Triclinic MgGaAlSe2STe from first principles

MgGaAlSe2STe was modelled from MgGaAlSe3Te (P1) by replacing 33.3% of the Se by S in an ordered pattern.

Structure relaxed by HSE06 in our DFT code. Relaxed separately: r2SCAN (our DFT code) and the machine-learned potential PET-OMAD-S+D3(BJ).

Computing times, on virtual CPUs of a shared AMD EPYC server
Method | k-points | One run
HSE06 (our DFT code) | 5×5×5 | 2.9 min on 2 CPUs
r2SCAN (our DFT code) | 5×5×5 | 2.2 min on 1 CPU
LAK (VASP) | 5×5×5 | not given
DD-r2SCANH (VASP) | 3×3×3 | not given
PET-OMAD-S+D3(BJ) | n/a | under 1 s on 1 CPU
One run is the wall time to compute the 7-atom cell from scratch, at fixed geometry with those k-points, plus any analysis of its bands, orbitals and charges, which differs between methods. One run of DD-r2SCANH (VASP) leaves out the run for its permittivity.

Spin-orbit coupling is left out of the properties listed below, though the crystal holds Te. The formation energy's elemental references include the S8 molecule.

Property | HSE06 | r2SCAN | PET-OMAD-S+D3(BJ)
Band gap (eV) | 2.87 | 2.49 | n/a
Formation energy (eV/atom) | −0.964 | −0.988 | −0.782
Volume per atom (Å³) | 26.55 | 26.47 | 24.50
Bulk modulus (GPa) | n/a | n/a | 40
Harmonic-mean electron mass (m_e) | n/a | 0.264 | n/a
Shear modulus (GPa) | n/a | n/a | 19

LDA in the program GPAW disagrees on the band gap, giving 1.77 eV.

At 0 K, HSE06 finds no imaginary vibration at the zone centre.

The crystal is triclinic, P1 (No. 1), with a = 5.748 Å, b = 5.972 Å, c = 6.707 Å, α = 114.0°, β = 114.5°, γ = 91.7°. Its sites are Mg (0.001, 0.998, 0.986); Al (0.792, 0.257, 0.525); Ga (0.519, 0.485, 0.009); S (0.146, 0.154, 0.756); Se (0.626, 0.588, 0.737), (0.894, 0.383, 0.269); Te (0.405, 0.862, 0.295). Mg has 1 S at 2.48, 2 Se at 2.60 to 2.61 and 1 Te at 2.80 Å; Al has 1 S at 2.27, 2 Se at 2.40 and 1 Te at 2.60 Å; Ga has 1 S at 2.32, 2 Se at 2.43 and 1 Te at 2.61 Å.